Computed properties of NbW2MoSi8 (Cmmm)

The starting structure is that of WSi2 (I4/mmm), with 1/4 of the W replaced by Mo and 1/4 of the W replaced by Nb in one ordered arrangement.

The geometry is from PBEsol (VASP, 450 eV cutoff) under symmetry constraints. Values from the machine-learned potential PET-OMat-S follow a separate relaxation.

Computing times, on virtual CPUs of a shared server
Method | k-points | Work | Runs | Total CPU time
PBEsol (VASP) | 4×7×1 or 8×8×4 | 4 cells of 12 to 36 atoms, relaxed, some with phonons and elastic constants | 71 | 11 h
r2SCAN (VASP) | 4×7×1 or 8×8×4 | 4 cells of 12 to 36 atoms, fixed geometry | 9 | 3.1 h
PET-OMat-S | n/a | 4 cells of 12 to 36 atoms, relaxed, some with phonons and elastic constants | 66 | 0.4 min
This crystal was computed as one of a series. A total includes any relaxation, mostly from another method's geometry, and further runs for band edges, spin states, other properties or references, whose cells and meshes can differ.

The density of states is a broadened average over interpolated bands, and can be 20% or more from the value at the Fermi level itself.

Property | Method and value
Formation energy (eV/atom) | PBEsol gives −0.519, PET-OMat-S gives −0.400
Volume per atom (Å³) | PBEsol gives 13.60, PET-OMat-S gives 13.92
Bulk modulus (GPa) | PBEsol gives 216, PET-OMat-S gives 202
Density of states within 0.4 eV of E_F (states/eV per atom) | PBEsol gives 0.24
Shear modulus (GPa) | PBEsol gives 167, PET-OMat-S gives 150
Debye temperature from elasticity (K) | PBEsol gives 631, PET-OMat-S gives 601
Highest phonon at Γ (cm⁻¹) | PBEsol gives 423, PET-OMat-S gives 419

It has no band gap in PBEsol, and the states at the Fermi level are mainly W d, Nb d and Mo d.

At 0 K, PBEsol finds no imaginary vibration at the zone centre.

data_NbW2MoSi8
_symmetry_space_group_name_H-M 'Cmmm'
_symmetry_Int_Tables_number 65
_cell_length_a 4.545
_cell_length_b 7.903
_cell_length_c 9.087
_cell_angle_alpha 90
_cell_angle_beta 90
_cell_angle_gamma 90
loop_
_atom_site_label
_atom_site_fract_x
_atom_site_fract_y
_atom_site_fract_z
Si1 0 0.3336 0
Si2 0 0.1658 0.2513
Si3 0 0.3342 0.5
Nb1 0 0 0
Mo1 0 0 0.5
W1 0 0.5 0.2529